Relaxed structures: Ni2AlAs

Films of Ni2AlAs were cut with (010) or (100) faces. Each has the bulk's composition, and bare surfaces. The in-plane lattice was held at the bulk's, and all atoms relaxed.

The (010) surface of Ni2AlAs (Pmn21), 10.8 Å film, relaxed in PBE:
16
Lattice="5.7176 0 0 0 3.5378 0 0 0 23.1179" pbc="T T F"
Al 2.111 1.769 6.639
Ni 4.706 1.769 7.54
Ni 0.966 0 7.709
As 3.419 0 8.284
As 0.528 1.769 9.347
Ni 3.98 1.769 10.095
Ni 1.942 0 10.167
Al 5.218 0 11.252
Al 2.359 1.769 11.865
Ni 1.122 0 13.023
Ni 4.801 1.769 12.951
As 3.387 0 13.771
As 0.56 1.769 14.834
Ni 3.825 1.769 15.409
Ni 1.847 0 15.578
Al 4.97 0 16.479

The (100) surface of Ni2AlAs (Pmn21), 10.6 Å film, relaxed in PBE:
24
Lattice="5.3585 0 0 0 5.7176 0 0 0 21.8309" pbc="T T F"
As 0.422 3.32 6.339
Ni 1.235 1.123 6.685
Ni 3.987 1.825 6.661
Al 3.056 5.285 6.659
Ni 1.344 4.62 8.225
As 4.995 0.491 8.259
Al 2.341 2.385 8.293
Ni 4.168 3.916 8.267
Ni 1.243 1.06 10.049
Ni 4.008 1.794 10.028
As 0.431 3.337 10.036
Al 2.992 5.148 10.008
As 4.927 0.478 11.795
Al 2.366 2.289 11.823
Ni 4.116 3.919 11.781
Ni 1.351 4.652 11.803
Al 3.017 5.244 13.537
Ni 1.191 1.057 13.564
Ni 4.015 1.762 13.606
As 0.363 3.35 13.572
Ni 4.124 3.982 15.146
Al 2.303 2.427 15.172
Ni 1.372 4.684 15.17
As 4.937 0.461 15.492
